Relaxed structures: Nb2C

Superlattices of Nb2C and Zr2C were built with (0001) interfaces. Each has n planes of Nb and then n of Zr, and n was varied. Each stands free: its atoms and lattice relaxed, so the two kinds of layer share one in-plane lattice. The two pure crystals are given unstrained, in the same structure.

Nb2C (P-3m1), relaxed in SCAN+rVV10 (VASP):
{"group": "P-3m1", "cell": {"a": 3.123, "c": 4.964}, "sites": [["C", "1a", 0, 0, 0], ["Nb", "2d", "1/3", "2/3", 0.2507]]}

Nb2C (P-3m1), relaxed in rSCAN (GPAW):
{"group": "P-3m1", "cell": {"a": 3.126, "c": 4.972}, "sites": [["C", "1a", 0, 0, 0], ["Nb", "2d", "1/3", "2/3", 0.2496]]}

ZrNbC (P3m1), 1 + 1 superlattice, relaxed in r2SCAN (VASP):
{"group": "P3m1", "cell": {"a": 3.214, "c": 5.185}, "sites": [["C", "1a", 0, 0, 0.988], ["Nb", "1b", "1/3", "2/3", 0.7591], ["Zr", "1c", "2/3", "1/3", 0.253]]}

ZrNbC (P3m1), 1 + 1 superlattice, relaxed in PBEsol (Quantum ESPRESSO):
{"group": "P3m1", "cell": {"a": 3.18, "c": 5.143}, "sites": [["C", "1a", 0, 0, 0.9889], ["Nb", "1b", "1/3", "2/3", 0.7592], ["Zr", "1c", "2/3", "1/3", 0.252]]}

ZrNbC (P3m1), 1 + 1 superlattice, relaxed in SCAN+rVV10 (VASP):
{"group": "P3m1", "cell": {"a": 3.205, "c": 5.166}, "sites": [["C", "1a", 0, 0, 0.9879], ["Nb", "1b", "1/3", "2/3", 0.7591], ["Zr", "1c", "2/3", "1/3", 0.253]]}

ZrNbC (P3m1), 1 + 1 superlattice, relaxed in rSCAN (GPAW):
{"group": "P3m1", "cell": {"a": 3.207, "c": 5.181}, "sites": [["C", "1a", 0, 0, 0.9883], ["Nb", "1b", "1/3", "2/3", 0.7603], ["Zr", "1c", "2/3", "1/3", 0.2514]]}

ZrNbC (P-3m1), 2 + 2 superlattice, relaxed in PBEsol (Quantum ESPRESSO):
{"group": "P-3m1", "cell": {"a": 3.179, "c": 10.375}, "sites": [["C", "2c", 0, 0, 0.2663], ["Nb", "2d", "1/3", "2/3", 0.6203], ["Zr", "2d", "1/3", "2/3", 0.1359]]}

ZrNbC (P-3m1), 2 + 2 superlattice, relaxed in SCAN+rVV10 (VASP):
{"group": "P-3m1", "cell": {"a": 3.202, "c": 10.419}, "sites": [["C", "2c", 0, 0, 0.2677], ["Nb", "2d", "1/3", "2/3", 0.6199], ["Zr", "2d", "1/3", "2/3", 0.1358]]}

ZrNbC (P3m1), 3 + 3 superlattice, relaxed in r2SCAN (VASP):
{"group": "P3m1", "cell": {"a": 3.221, "c": 15.614}, "sites": [["C", "1a", 0, 0, 0.3392], ["C", "1a", 0, 0, 0.6717], ["C", "1a", 0, 0, 0.9845], ["Nb", "1b", "1/3", "2/3", 0.5937], ["Nb", "1b", "1/3", "2/3", 0.9091], ["Nb", "1c", "2/3", "1/3", 0.7489], ["Zr", "1b", "1/3", "2/3", 0.256], ["Zr", "1c", "2/3", "1/3", 0.0718], ["Zr", "1c", "2/3", "1/3", 0.4251]]}

ZrNbC (P3m1), 3 + 3 superlattice, relaxed in PBEsol (Quantum ESPRESSO):
{"group": "P3m1", "cell": {"a": 3.188, "c": 15.484}, "sites": [["C", "1a", 0, 0, 0.3395], ["C", "1a", 0, 0, 0.6714], ["C", "1a", 0, 0, 0.9849], ["Nb", "1b", "1/3", "2/3", 0.594], ["Nb", "1b", "1/3", "2/3", 0.9089], ["Nb", "1c", "2/3", "1/3", 0.7485], ["Zr", "1b", "1/3", "2/3", 0.2558], ["Zr", "1c", "2/3", "1/3", 0.0719], ["Zr", "1c", "2/3", "1/3", 0.4252]]}

ZrNbC (P3m1), 3 + 3 superlattice, relaxed in SCAN+rVV10 (VASP):
{"group": "P3m1", "cell": {"a": 3.211, "c": 15.556}, "sites": [["C", "1a", 0, 0, 0.3393], ["C", "1a", 0, 0, 0.6715], ["C", "1a", 0, 0, 0.9845], ["Nb", "1b", "1/3", "2/3", 0.5937], ["Nb", "1b", "1/3", "2/3", 0.9089], ["Nb", "1c", "2/3", "1/3", 0.749], ["Zr", "1b", "1/3", "2/3", 0.2559], ["Zr", "1c", "2/3", "1/3", 0.0719], ["Zr", "1c", "2/3", "1/3", 0.4253]]}

ZrNbC (P-3m1), 4 + 4 superlattice, relaxed in r2SCAN (VASP):
{"group": "P-3m1", "cell": {"a": 3.218, "c": 20.894}, "sites": [["C", "1a", 0, 0, 0], ["C", "1b", 0, 0, 0.5], ["C", "2c", 0, 0, 0.2659], ["Nb", "2d", "1/3", "2/3", 0.4418], ["Nb", "2d", "1/3", "2/3", 0.6777], ["Zr", "2d", "1/3", "2/3", 0.2004], ["Zr", "2d", "1/3", "2/3", 0.9372]]}

ZrNbC (P-3m1), 4 + 4 superlattice, relaxed in PBEsol (Quantum ESPRESSO):
{"group": "P-3m1", "cell": {"a": 3.185, "c": 20.729}, "sites": [["C", "1a", 0, 0, 0], ["C", "1b", 0, 0, 0.5], ["C", "2c", 0, 0, 0.2655], ["Nb", "2d", "1/3", "2/3", 0.442], ["Nb", "2d", "1/3", "2/3", 0.6776], ["Zr", "2d", "1/3", "2/3", 0.2004], ["Zr", "2d", "1/3", "2/3", 0.9371]]}

ZrNbC (P-3m1), 4 + 4 superlattice, relaxed in SCAN+rVV10 (VASP):
{"group": "P-3m1", "cell": {"a": 3.208, "c": 20.815}, "sites": [["C", "1a", 0, 0, 0], ["C", "1b", 0, 0, 0.5], ["C", "2c", 0, 0, 0.2658], ["Nb", "2d", "1/3", "2/3", 0.4418], ["Nb", "2d", "1/3", "2/3", 0.6776], ["Zr", "2d", "1/3", "2/3", 0.2004], ["Zr", "2d", "1/3", "2/3", 0.9371]]}

Zr2C (P-3m1), relaxed in r2SCAN (VASP):
{"group": "P-3m1", "cell": {"a": 3.331, "c": 5.452}, "sites": [["C", "1a", 0, 0, 0], ["Zr", "2d", "1/3", "2/3", 0.2325]]}

Zr2C (P-3m1), relaxed in PBEsol (Quantum ESPRESSO):
{"group": "P-3m1", "cell": {"a": 3.292, "c": 5.395}, "sites": [["C", "1a", 0, 0, 0], ["Zr", "2d", "1/3", "2/3", 0.2335]]}

Zr2C (P-3m1), relaxed in SCAN+rVV10 (VASP):
{"group": "P-3m1", "cell": {"a": 3.322, "c": 5.431}, "sites": [["C", "1a", 0, 0, 0], ["Zr", "2d", "1/3", "2/3", 0.2329]]}

Zr2C (P-3m1), relaxed in rSCAN (GPAW):
{"group": "P-3m1", "cell": {"a": 3.322, "c": 5.449}, "sites": [["C", "1a", 0, 0, 0], ["Zr", "2d", "1/3", "2/3", 0.2314]]}
